Crystal record: ZrCo4Ga8 (I4/mmm)

The starting structure is that of LuCu4Al8 (I4/mmm), with Cu replaced by Co, Lu replaced by Zr, and Al replaced by Ga.

VASP relaxed the atoms and the lattice in PBE, with PBE PAW potentials (Co, Ga_d, Zr_sv), a 520 eV cutoff, Gaussian smearing of 0.1 eV and 6×6×6 k-points along the computed cell's own vectors. The spins are collinear and spin–orbit coupling is left out, so no moment has an orbital part. An atom's moment is the part within a sphere round it, so the atoms' moments needn't add up to the cell's.

Computing times, on virtual CPUs of a shared server
Method | k-points | Work | Runs | Total CPU time
PBE (VASP) | 6×6×6 | 1 cell of 13 atoms, relaxed | 7 | 6.6 h
A total includes any relaxation, mostly from another method's geometry, and further runs for band edges, spin states, other properties or references, whose cells and meshes can differ.

The PBE formation energy is against the pure elements, each relaxed by the same method, and has no fitted corrections. In a test on known compounds, such values lay typically 0.05 eV per atom from measured enthalpies, and over 0.18 in one case of ten. It doesn't show whether the crystal is stable against other compounds.

The crystal is tetragonal, I4/mmm (No. 139), with a = 8.428 Å, c = 5.151 Å. These and the sites are of the conventional cell, and the computed one has 13 atoms.

Element | Site | Position | Spin moment in PBE (μB)
Co | 8f | 1/4, 1/4, 1/4 | 0.00
Ga | 8i | 0, 0.3348, 0 | 0.00
Ga | 8j | 0, 0.2206, 1/2 | 0.00
Zr | 2a | 0, 0, 0 | 0.00

Net spin moment of the 13-atom cell: PBE gives 0.00 μB
Formation energy: PBE gives −0.310 eV/atom
Volume: PBE gives 14.07 Å³ per atom

In PBE the state given has no atom with a moment of 0.1 μB or more, and no gap or one of under 0.1 eV. Its spins started with sizes of 2.5 μB on Co. The crystal was first relaxed from a start with parallel spins, and two other patterns of signs were then tried at that geometry. Both ended with much the same moments as the first. An order that wasn't tried may lie lower. The relaxation kept the symmetry of the atoms and their starting spins. Any distortions of under 0.02 Å were then averaged out.